Crystal record: AgCuAl2 (Cm)

The starting structure is that of Cu (Fm-3m), with 1/2 of the Cu replaced by Al and 1/4 of the Cu replaced by Ag in one ordered arrangement.

Structure relaxed by PBE in the program VASP. Relaxed separately: the machine-learned potential PET-OMAD-S.

Computing times, on virtual CPUs of a shared server
Method | k-points | One run
PBE (VASP) | 14×14×9 | 4.3 min on 2 CPUs
PET-OMAD-S | n/a | under 1 s on 1 CPU
One run is the wall time to compute the 4-atom cell from scratch, at fixed geometry with those k-points, plus any analysis of its bands, orbitals and charges, which differs between methods.

The density of states is a broadened average over interpolated bands, and can be 20% or more from the value at the Fermi level itself. The Fermi velocity is from interpolated bands, which at times puts it 10 to 20% too low.

The crystal is monoclinic (Cm). Its primitive cell in POSCAR format:
AgCuAl2
1.0
4.5312 -1.5093 -0.0119
4.5312 1.5093 -0.0119
-0.8347 0 4.5049
Al Cu Ag
2 1 1
Direct
0.999 0.999 0.0093
0.2454 0.2454 0.723
0.5049 0.5049 0.5294
0.7507 0.7507 0.2383

Property | PBE | PET-OMAD-S
Formation energy (eV/atom) | −0.056 | −0.096
Volume per atom (Å³) | 15.40 | 14.70
Bulk modulus (GPa) | n/a | 104
Density of states at E_F (states/eV per atom) | 0.33 | n/a
Mean Fermi velocity (10⁵ m/s) | 10.0 | n/a

It has no band gap in PBE. The force field EAM has no result, as it relaxes the parent to another structure.

At 0 K, PET-OMAD-S finds no imaginary vibration in a supercell of 32 atoms.